Relaxed structures from a DFT study of H on O's site in Y2O3 (Ia-3)

They can include metastable forms and reference structures, such as a clean host or a free molecule. Learned potentials proposed many of the starting structures, and made any amorphous part.

A periodic cell (HO47Y32, charge +1), relaxed in DD-RSH-CAM:
80
Lattice="0 0 -10.6087 0 10.6087 0 10.6087 0 0" pbc="T T T"
Y 7.941 2.296 -10.601
Y 0.004 5.323 -10.593
Y 2.662 8.287 -10.595
O 3.811 1.379 -9.575
O 6.789 3.92 -9.569
O 1.485 6.69 -9.557
O 9.13 9.227 -9.572
O 9.567 1.477 -9.229
O 1.048 3.813 -9.228
O 6.352 6.784 -9.229
O 4.256 9.125 -9.226
O 6.686 1.044 -9.137
O 3.919 4.254 -9.135
O 9.226 6.353 -9.126
O 1.381 9.572 -9.124
Y 5.315 2.662 -8.329
Y 0 7.945 -8.321
Y 2.308 5.307 -7.962
Y 7.61 5.301 -7.959
Y 3.006 10.597 -7.967
Y 8.29 10.604 -7.98
Y 0 2.651 -7.6
Y 5.304 7.949 -7.615
O 9.229 4.245 -6.781
O 3.92 6.351 -6.786
O 6.686 9.558 -6.789
O 1.397 1.048 -6.722
O 4.274 1.491 -6.711
O 6.352 3.817 -6.692
O 1.045 6.791 -6.688
O 9.552 9.107 -6.702
O 9.133 1.357 -6.353
O 1.497 3.916 -6.357
O 6.787 6.685 -6.357
O 3.82 9.227 -6.358
Y 2.751 2.338 -5.393
Y 10.569 10.513 -5.392
Y 7.954 2.989 -5.307
Y 0.007 5.304 -5.307
Y 5.316 5.314 -5.307
Y 2.659 7.608 -5.311
Y 7.933 8.288 -5.304
Y 5.308 10.594 -5.314
O 6.763 1.379 -4.261
O 3.832 3.927 -4.274
O 9.125 6.68 -4.257
O 1.483 9.276 -4.253
H 1.02 1.524 -3.941
O 9.593 3.786 -3.912
O 4.257 6.791 -3.922
O 6.347 9.125 -3.924
O 3.855 1.067 -3.85
O 6.7 4.249 -3.825
O 1.384 6.373 -3.824
O 9.228 9.566 -3.844
Y 5.3 2.658 -3.003
Y 10.605 7.956 -2.997
Y 7.604 0.003 -2.659
Y 3.001 5.311 -2.658
Y 8.3 5.316 -2.655
Y 2.356 10.548 -2.611
Y 5.317 7.942 -2.303
Y 10.552 2.717 -2.221
O 9.222 1.06 -1.485
O 1.371 4.27 -1.476
O 6.693 6.347 -1.49
O 3.925 9.552 -1.487
O 6.344 1.479 -1.389
O 4.251 3.827 -1.394
O 9.562 6.789 -1.386
O 1.066 9.113 -1.377
O 1.478 1.389 -1.14
O 3.824 6.688 -1.052
O 6.79 9.225 -1.055
O 9.127 3.925 -1.037
Y 2.659 3.005 -0.012
Y 5.305 5.305 -0.005
Y 7.954 7.606 -0.003
Y 5.311 10.603 0.001
Y 10.604 10.601 -0.009

A periodic cell (HO47Y32, charge -1), relaxed in DD-RSH-CAM:
80
Lattice="0 0 -10.6087 0 10.6087 0 10.6087 0 0" pbc="T T T"
Y 2.645 2.99 -10.597
Y 10.599 5.286 -10.582
Y 7.95 7.586 -10.602
Y 2.656 8.267 -10.599
O 3.822 1.358 -9.556
O 6.791 3.899 -9.56
O 9.134 9.201 -9.573
O 1.475 6.678 -9.542
O 9.568 1.457 -9.23
O 1.035 3.796 -9.215
O 6.347 6.758 -9.223
O 4.261 9.103 -9.219
O 6.686 1.021 -9.132
O 3.925 4.233 -9.127
O 9.217 6.34 -9.103
O 1.384 9.546 -9.112
Y 5.31 2.63 -8.3
Y 0.001 7.924 -8.29
Y 2.306 5.291 -7.958
Y 8.293 10.575 -7.973
Y 7.625 5.269 -7.941
Y 3.005 10.599 -7.938
Y 0.003 2.623 -7.598
Y 5.306 7.932 -7.606
O 1.38 1.022 -6.753
O 9.252 4.214 -6.755
O 3.932 6.337 -6.79
O 6.678 9.537 -6.786
O 4.271 1.46 -6.689
O 6.375 3.793 -6.689
O 1.062 6.753 -6.663
O 9.53 9.075 -6.702
O 9.098 1.328 -6.393
O 1.519 3.894 -6.445
O 6.802 6.663 -6.364
O 3.821 9.205 -6.35
Y 2.634 2.377 -5.27
Y 7.981 2.961 -5.288
Y 5.333 5.285 -5.3
Y 2.653 7.591 -5.299
Y 7.956 8.258 -5.299
Y 5.292 10.592 -5.302
Y 10.581 10.552 -5.337
Y 0.113 5.165 -5.185
O 6.775 1.351 -4.255
O 3.952 3.892 -4.302
O 1.479 9.236 -4.262
O 9.145 6.649 -4.243
O 9.466 3.818 -3.881
O 4.253 6.749 -3.925
O 6.339 9.091 -3.919
O 3.891 1.034 -3.809
H 1.453 3.754 -3.84
O 6.697 4.24 -3.813
O 1.396 6.425 -3.793
O 9.203 9.502 -3.84
Y 5.317 2.631 -3.008
Y 10.598 7.942 -2.996
Y 2.928 5.181 -2.725
Y 7.631 10.593 -2.657
Y 8.294 5.293 -2.648
Y 2.32 10.552 -2.633
Y 0.053 2.715 -2.352
Y 5.288 7.909 -2.301
O 9.219 1.029 -1.459
O 6.674 6.332 -1.474
O 3.927 9.523 -1.471
O 6.358 1.455 -1.381
O 4.245 3.78 -1.395
O 1.386 4.287 -1.357
O 9.552 6.78 -1.367
O 1.06 9.099 -1.369
O 1.498 1.378 -1.091
O 9.127 3.914 -1.036
O 3.807 6.65 -1.045
O 6.791 9.201 -1.047
Y 7.972 2.281 -0.01
Y 5.288 5.279 -0.012
Y 0 10.601 -0.015
Y 5.31 10.585 -0.001

A periodic cell (HO47Y32, charge -2, net moment 1 μB), relaxed in DD-RSH-CAM:
80
Lattice="0 0 -10.6087 0 10.6087 0 10.6087 0 0" pbc="T T T"
Y 2.637 2.988 -10.599
Y 5.28 5.276 -10.604
Y 10.583 5.285 -10.6
Y 7.945 7.573 -10.599
O 3.819 1.354 -9.564
O 1.48 6.678 -9.554
O 9.135 9.2 -9.571
O 6.782 3.886 -9.548
O 9.567 1.453 -9.23
O 1.028 3.798 -9.221
O 6.336 6.758 -9.218
O 4.257 9.102 -9.229
O 6.681 1.011 -9.127
O 3.916 4.219 -9.114
O 9.22 6.338 -9.109
O 1.383 9.548 -9.119
Y 5.312 2.633 -8.289
Y 10.607 7.924 -8.288
Y 2.315 5.298 -7.958
Y 8.286 10.553 -7.958
Y 7.625 5.262 -7.943
Y 2.997 10.601 -7.946
Y 0.002 2.62 -7.602
Y 5.306 7.931 -7.612
O 1.372 1.017 -6.755
O 9.261 4.205 -6.765
O 3.942 6.353 -6.782
O 6.663 9.536 -6.775
O 4.251 1.48 -6.699
O 6.388 3.8 -6.677
O 1.073 6.75 -6.678
O 9.526 9.062 -6.699
O 1.531 3.891 -6.461
O 9.092 1.319 -6.401
O 6.816 6.67 -6.44
O 3.808 9.22 -6.361
Y 5.286 0.003 -5.309
Y 2.641 2.398 -5.272
Y 7.982 2.955 -5.285
Y 2.651 7.596 -5.307
Y 10.559 10.534 -5.345
Y 0.124 5.168 -5.186
Y 5.409 5.36 -5.218
Y 7.884 8.197 -5.213
O 6.771 1.36 -4.264
O 3.966 3.916 -4.295
O 9.262 6.653 -4.308
O 1.472 9.245 -4.266
O 9.46 3.845 -3.887
O 4.181 6.766 -3.92
O 6.279 9.209 -3.91
O 3.871 1.053 -3.819
H 1.452 3.751 -3.842
O 6.705 4.161 -3.795
O 1.406 6.424 -3.795
O 9.183 9.492 -3.829
Y 5.311 2.63 -3.007
Y 10.605 7.941 -3.011
Y 2.926 5.188 -2.729
Y 8.237 5.382 -2.727
Y 7.617 10.6 -2.664
Y 2.325 10.552 -2.633
Y 0.025 2.736 -2.353
Y 5.373 7.844 -2.364
O 9.215 1.037 -1.455
O 3.933 9.527 -1.485
O 6.353 1.452 -1.378
O 4.234 3.77 -1.386
O 1.378 4.289 -1.361
O 6.682 6.279 -1.368
O 9.547 6.794 -1.385
O 1.066 9.103 -1.372
O 1.492 1.381 -1.094
O 3.817 6.64 -1.051
O 6.803 9.188 -1.051
O 9.116 3.919 -1.031
Y 7.971 2.286 -0.011
Y 2.673 8.263 -0.014
Y 5.308 10.57 -0.017
Y 10.605 10.6 -0.018

A periodic cell (HO47Y32, charge -3, net moment 2 μB), relaxed in DD-RSH-CAM:
80
Lattice="0 0 -10.6087 0 10.6087 0 10.6087 0 0" pbc="T T T"
Y 10.592 0.007 -10.606
Y 0.011 5.298 -10.576
Y 7.95 7.639 -10.607
Y 2.662 8.291 -10.597
O 6.816 3.944 -9.554
O 3.795 1.401 -9.484
O 1.477 6.708 -9.53
O 9.119 9.216 -9.538
O 6.671 1.072 -9.154
O 9.561 1.481 -9.216
O 1.033 3.816 -9.22
O 3.944 4.262 -9.15
O 6.37 6.808 -9.217
O 4.243 9.154 -9.231
O 9.227 6.37 -9.085
O 1.373 9.57 -9.074
Y 5.312 2.663 -8.295
Y 0.007 7.957 -8.267
Y 8.275 0.003 -7.981
Y 2.325 5.296 -7.982
Y 2.99 0.029 -7.923
Y 7.641 5.285 -7.93
Y 0.01 2.652 -7.61
Y 5.303 7.962 -7.628
O 3.95 6.356 -6.805
O 6.684 9.539 -6.818
O 1.355 1.072 -6.685
O 4.288 1.487 -6.711
O 6.393 3.817 -6.686
O 9.268 4.233 -6.749
O 1.081 6.794 -6.669
O 9.531 9.12 -6.674
O 9.068 1.365 -6.448
O 1.539 3.931 -6.449
O 6.822 6.687 -6.37
O 3.821 9.218 -6.378
Y 5.296 0.004 -5.335
Y 10.517 0.004 -5.265
Y 5.371 5.295 -5.288
Y 2.659 7.636 -5.289
Y 7.965 8.275 -5.293
Y 2.635 2.392 -5.234
Y 8.009 2.945 -5.208
Y 0.102 5.225 -5.216
O 3.977 3.905 -4.375
O 6.695 1.377 -4.276
O 9.152 6.689 -4.242
O 1.481 9.264 -4.249
O 3.879 0.948 -3.956
H 1.073 1.307 -3.856
O 9.507 3.923 -3.872
O 4.271 6.774 -3.935
O 6.357 9.111 -3.944
O 6.715 4.274 -3.791
O 1.414 6.434 -3.807
O 9.213 9.47 -3.808
Y 5.199 2.57 -2.959
Y 0.038 7.981 -2.985
Y 7.674 0.067 -2.7
Y 2.944 5.17 -2.742
Y 8.306 5.33 -2.646
Y 2.411 0.096 -2.538
Y 0.033 2.715 -2.364
Y 5.302 7.945 -2.307
O 6.698 6.388 -1.467
O 3.922 9.48 -1.49
O 9.207 1.001 -1.4
O 6.443 1.522 -1.405
O 4.335 3.94 -1.413
O 1.398 4.374 -1.355
O 9.566 6.822 -1.352
O 1.072 9.137 -1.342
O 6.786 9.253 -1.065
O 1.353 1.406 -0.996
O 9.146 3.936 -1.042
O 3.826 6.703 -1.013
Y 5.237 0.099 -0.096
Y 2.716 2.955 -0.126
Y 7.987 2.307 -0.011
Y 5.299 5.334 -0.011

A periodic cell (HO47Y32, net moment 1 μB), relaxed in DD-RSH-CAM:
80
Lattice="0 0 -10.6087 0 10.6087 0 10.6087 0 0" pbc="T T T"
Y 10.603 5.318 -10.58
Y 2.657 8.289 -10.6
O 3.816 1.384 -9.565
O 6.798 3.921 -9.58
O 9.127 9.232 -9.576
O 1.479 6.703 -9.546
O 9.567 1.483 -9.23
O 1.045 3.814 -9.214
O 6.345 6.785 -9.236
O 4.254 9.134 -9.225
O 6.691 1.047 -9.142
O 3.925 4.259 -9.138
O 9.217 6.369 -9.115
O 1.379 9.582 -9.114
Y 5.313 2.661 -8.319
Y 0.002 7.948 -8.31
Y 2.31 5.313 -7.962
Y 7.619 5.299 -7.963
Y 8.29 10.607 -7.981
Y 3.002 0.011 -7.947
Y 0.005 2.649 -7.602
Y 5.305 7.958 -7.619
O 9.241 4.238 -6.781
O 3.929 6.361 -6.795
O 6.684 9.564 -6.793
O 1.387 1.051 -6.703
O 4.27 1.5 -6.696
O 6.368 3.824 -6.705
O 1.053 6.786 -6.679
O 9.541 9.102 -6.704
O 9.127 1.353 -6.357
O 1.512 3.917 -6.404
O 6.803 6.694 -6.375
O 3.818 9.23 -6.359
Y 10.569 10.513 -5.377
Y 5.293 0 -5.315
Y 2.681 2.385 -5.3
Y 7.957 2.991 -5.31
Y 0.057 5.246 -5.254
Y 5.337 5.322 -5.312
Y 2.659 7.608 -5.307
Y 7.939 8.283 -5.303
O 6.769 1.375 -4.265
O 3.933 3.924 -4.327
O 9.134 6.672 -4.252
O 1.485 9.263 -4.26
H 0.915 1.353 -3.906
O 9.529 3.788 -3.917
O 4.256 6.779 -3.929
O 6.341 9.117 -3.926
O 3.862 1.054 -3.836
O 6.708 4.256 -3.825
O 1.39 6.403 -3.815
O 9.218 9.546 -3.843
Y 5.311 2.655 -3.017
Y 10.604 7.953 -2.996
Y 7.612 0.002 -2.659
Y 2.961 5.227 -2.709
Y 8.304 5.306 -2.655
Y 2.338 10.565 -2.618
Y 0.048 2.75 -2.297
Y 5.294 7.931 -2.307
O 9.232 1.05 -1.497
O 6.689 6.35 -1.493
O 3.917 9.555 -1.485
O 6.353 1.479 -1.394
O 4.255 3.812 -1.405
O 1.384 4.324 -1.379
O 9.556 6.798 -1.378
O 1.06 9.12 -1.376
O 1.491 1.398 -1.113
O 9.147 3.928 -1.05
O 3.812 6.68 -1.053
O 6.782 9.224 -1.054
Y 5.308 0.002 -0.003
Y 10.603 0.008 -0.021
Y 7.968 2.302 -0.02
Y 2.656 3.016 -0.002
Y 5.296 5.305 -0.02
Y 7.949 7.61 -0.005

A periodic cell (HO47Y32, charge -1, net moment 2 μB), relaxed in DD-RSH-CAM:
80
Lattice="0 0 -10.6087 0 10.6087 0 10.6087 0 0" pbc="T T T"
Y 10.602 5.306 -10.6
Y 2.658 8.287 -10.597
O 3.805 1.38 -9.574
O 6.791 3.923 -9.569
O 1.473 6.702 -9.551
O 9.137 9.219 -9.57
O 9.576 1.481 -9.242
O 1.042 3.816 -9.235
O 6.345 6.782 -9.231
O 4.257 9.133 -9.226
O 6.679 1.047 -9.145
O 3.922 4.256 -9.145
O 9.219 6.36 -9.107
O 1.383 9.572 -9.106
Y 5.308 2.658 -8.312
Y 10.606 7.957 -8.288
Y 2.311 5.314 -7.97
Y 8.289 10.6 -7.983
Y 2.988 0.015 -7.942
Y 7.623 5.283 -7.944
Y 0.001 2.65 -7.617
Y 5.304 7.954 -7.617
O 9.255 4.235 -6.767
O 3.932 6.359 -6.798
O 6.67 9.557 -6.8
O 1.363 1.07 -6.708
O 4.254 1.493 -6.704
O 6.371 3.81 -6.697
O 1.065 6.794 -6.681
O 9.528 9.124 -6.686
O 9.084 1.367 -6.46
O 1.528 3.928 -6.435
O 6.802 6.685 -6.373
O 3.807 9.23 -6.366
Y 5.286 0 -5.315
Y 10.507 0.011 -5.286
Y 2.659 2.373 -5.291
Y 8.018 2.946 -5.251
Y 0.071 5.247 -5.251
Y 5.342 5.303 -5.312
Y 2.651 7.622 -5.305
Y 7.95 8.281 -5.304
O 6.708 1.381 -4.291
O 3.926 3.924 -4.325
O 9.138 6.681 -4.261
O 1.472 9.26 -4.24
H 1.138 1.348 -3.929
O 9.522 3.91 -3.891
O 4.261 6.784 -3.933
O 6.34 9.127 -3.934
O 3.879 1.05 -3.826
O 6.702 4.256 -3.812
O 1.4 6.413 -3.819
O 9.204 9.473 -3.819
Y 5.306 2.654 -3.022
Y 10.607 7.949 -3
Y 7.66 0.054 -2.707
Y 2.952 5.228 -2.714
Y 8.3 5.324 -2.661
Y 2.343 10.554 -2.627
Y 10.577 2.693 -2.36
Y 5.306 7.946 -2.311
O 6.678 6.362 -1.483
O 3.929 9.548 -1.482
O 9.218 1.022 -1.414
O 6.356 1.49 -1.399
O 4.244 3.814 -1.405
O 1.373 4.316 -1.402
O 9.552 6.796 -1.373
O 1.068 9.111 -1.365
O 1.479 1.387 -1.132
O 9.129 3.917 -1.058
O 6.795 9.232 -1.054
O 3.813 6.681 -1.05
Y -0.001 0.004 -0.01
Y 5.318 0.002 -0.015
Y 7.967 2.296 -0.011
Y 2.635 3.01 -0.025
Y 5.294 5.304 -0.019
Y 7.95 7.613 -0.001
